Relaxed structures: WMoTe4

Sheets with different numbers of (100) layers were taken from layered WMoTe4, stacked as in the bulk. Indices refer to the conventional cell of the ordered crystal (Cm). On the hexagonal axes of the simpler crystal in which Mo and W aren't told apart, (100) is of the type {0001}. Each sheet stands free in vacuum, and its atoms and in-plane lattice relaxed.

WMoTe4 (Cm), relaxed in PBE+D3(BJ) (GPAW):
{"group": "Cm", "cell": {"a": 13.83, "b": 3.499, "c": 6.061, "beta": 98.41}, "sites": [["Mo", "2a", 0.4998, 0, 0.1673], ["Te", "2a", 0.1322, 0.5, 0.8782], ["Te", "2a", 0.1326, 0, 0.3769], ["Te", "2a", 0.3674, 0, 0.7899], ["Te", "2a", 0.3674, 0.5, 0.2883], ["W", "2a", 0.4996, 0.5, 0.6658]]}

A sheet of WMoTe4 (Cm), 1 layer, relaxed in PBE+D3(BJ) (GPAW):
6
Lattice="6.0581 0 0 0 3.4978 0 0 0 16.633" pbc="T T F"
Te 2.015 0 6.496
Te 5.053 1.749 6.496
W 4.035 0 8.315
Mo 1.013 1.749 8.315
Te 2.015 0 10.133
Te 5.053 1.749 10.133

A sheet of WMoTe4 (Cm), 2 layers, relaxed in PBE+D3(BJ) (GPAW):
12
Lattice="6.0583 0 0 0 3.4981 0 0 0 23.4967" pbc="T T F"
Te 2.013 0 6.494
Te 5.053 1.749 6.495
W 4.033 0 8.31
Mo 1.013 1.749 8.311
Te 2.014 0 10.131
Te 5.052 1.749 10.126
Te 4.043 0 13.366
Te 1.005 1.749 13.366
Mo 0.003 0 15.181
W 3.025 1.749 15.179
Te 4.043 0 16.998
Te 1.005 1.749 16.999

A sheet of WMoTe4 (Cm), 3 layers, relaxed in PBE+D3(BJ) (GPAW):
18
Lattice="6.0581 0 0 0 3.498 0 0 0 30.3603" pbc="T T F"
Te 2.012 0 6.492
Te 5.052 1.749 6.493
W 4.032 0 8.308
Mo 1.012 1.749 8.308
Te 2.013 0 10.128
Te 5.051 1.749 10.124
Te 4.042 0 13.364
Te 1.004 1.749 13.364
Mo 0.003 0 15.176
W 3.023 1.749 15.175
Te 4.042 0 16.991
Te 1.004 1.749 16.996
Te 6.053 0 20.233
Te 3.033 1.749 20.232
W 2.015 0 22.046
Mo 5.051 1.749 22.047
Te 6.053 0 23.865
Te 3.033 1.749 23.864
